Cubic BeIn5O8 from first principles

This crystal was derived from MgGa5O8 (F-43m) by replacing Ga by In, then replacing Mg by Be.

How was it computed?
VASP relaxed the cell in r2SCAN, with PBE PAW potentials (Be, O, In_d), a 520 eV cutoff, Gaussian smearing of 0.1 eV. A copy was also relaxed with PBEsol (VASP), the machine-learned potential MACE-MPA-0 and N12 (VASP).

Computing times, on virtual CPUs of a shared Intel Xeon server
Method | k-points | One run
r2SCAN (VASP) | 6×6×6 | 4.6 min on 1 CPU
PBEsol (VASP) | 6×6×6 | 2.3 min on 1 CPU
N12 (VASP) | 6×6×6 | 2.4 min on 1 CPU
HSE06 (VASP) | 6×6×6 | 22 min on 16 CPUs
MACE-MPA-0 | n/a | under 1 s on 1 CPU
One run is the wall time to compute the 14-atom cell from scratch, at fixed geometry with those k-points, plus any analysis of its bands, orbitals and charges, which differs between methods. HSE06 (VASP) takes its exact exchange from every second k-point along each axis.

A machine-learned potential finds that this structure, once disturbed, distorts and gains at least 18 meV per atom. N12 is a nonseparable gradient functional of the Minnesota family, fitted to molecules and solids. The density of states is a broadened average over interpolated bands, and can be 20% or more from the value at the Fermi level itself.

Where are the atoms?
Cubic, F-43m (No. 216), with a = 8.929 Å
O 16e (0.115, 0.115, 0.385), 16e (0.118, 0.118, 0.882)
Be 4a (0, 0, 0)
In 4c (1/4, 1/4, 1/4), 16e (0.128, 0.128, 0.628)

What does the calculation predict?
Property | Method and value
Formation energy (eV/atom) | r2SCAN gives −1.757, PBEsol gives −1.602, MACE-MPA-0 gives −1.656, N12 gives −1.487
Volume per atom (Å³) | r2SCAN gives 12.71, PBEsol gives 12.66, MACE-MPA-0 gives 12.95, N12 gives 12.52
Bulk modulus (GPa) | MACE-MPA-0 gives 115
Density of states within 0.4 eV of E_F (states/eV per atom) | r2SCAN gives 0.10, PBEsol gives 0.11, N12 gives 0.12

It has no band gap in r2SCAN, and the states at the Fermi level are mainly O p and In s. It has none in HSE06 either.

What is known of its stability?
At 0 K, MACE-MPA-0 finds no imaginary vibration at the zone centre.